Computed properties of RbHgTlCl6 (P312)

The starting structure is a calculated one from the Alexandria database (agm005073640).

Method
PBEsol: plane-wave DFT (our DFT code), gave the structure
HSE06: hybrid DFT (VASP), at the PBEsol geometry
MACE-MPA-0: machine-learned potential, relaxed for itself

Computing times, on virtual CPUs of a shared AMD EPYC server
Method | k-points | One run
PBEsol (our DFT code) | 4×4×4 | 23 s on 1 CPU
r2SCAN (VASP) | 4×4×4 | not given
OFR2 (VASP) | 4×4×4 | not given
HISS (our DFT code) | 3×3×3 | 78 s on 1 CPU
HSE06 (VASP) | 3×3×3 | not given
MACE-MPA-0 | n/a | under 1 s on 1 CPU
One run is the wall time to compute the 9-atom cell from scratch, at fixed geometry with those k-points, plus any analysis of its bands, orbitals and charges, which differs between methods. Semilocal runs correct the energies, forces and stresses of HISS (our DFT code) and HSE06 (VASP) for a coarse k-mesh, and a single run's time leaves them out.

Spin-orbit coupling is left out of the properties listed below, though the crystal holds Hg and Tl. The HSE06 k-mesh is coarse, which can put its gap about 0.05 eV off.

Structure
data_RbHgTlCl6
_symmetry_space_group_name_H-M 'P312'
_symmetry_Int_Tables_number 149
_cell_length_a 6.823
_cell_length_b 6.823
_cell_length_c 7.189
_cell_angle_alpha 90
_cell_angle_beta 90
_cell_angle_gamma 120
loop_
_atom_site_label
_atom_site_fract_x
_atom_site_fract_y
_atom_site_fract_z
Cl1 0.0066 0.3757 0.2895
Rb1 0 0 0
Hg1 0.6667 0.3333 0.5
Tl1 0.3333 0.6667 0.5

Rb has 6 Cl at 3.28 Å; Tl has 6 Cl at 2.60 Å; Hg has 6 Cl at 2.66 Å.

Properties
Property | Method and value
Band gap (eV) | PBEsol gives 2.05, HSE06 gives 3.31
Formation energy (eV/atom) | PBEsol gives −1.023, MACE-MPA-0 gives −1.092
Volume per atom (Å³) | PBEsol gives 32.21, MACE-MPA-0 gives 34.74
Bulk modulus (GPa) | PBEsol gives 15
Harmonic-mean electron mass (m_e) | PBEsol gives 0.762, HSE06 gives 0.793
Shear modulus (GPa) | PBEsol gives 4

In PBEsol the gap is nearly direct; the valence edge is mainly Cl p; the conduction edge is mainly Cl p and Tl s.

Stability
At 0 K, PBEsol finds no imaginary vibration at the zone centre, though MACE-MPA-0 finds almost no stiffness against one strain.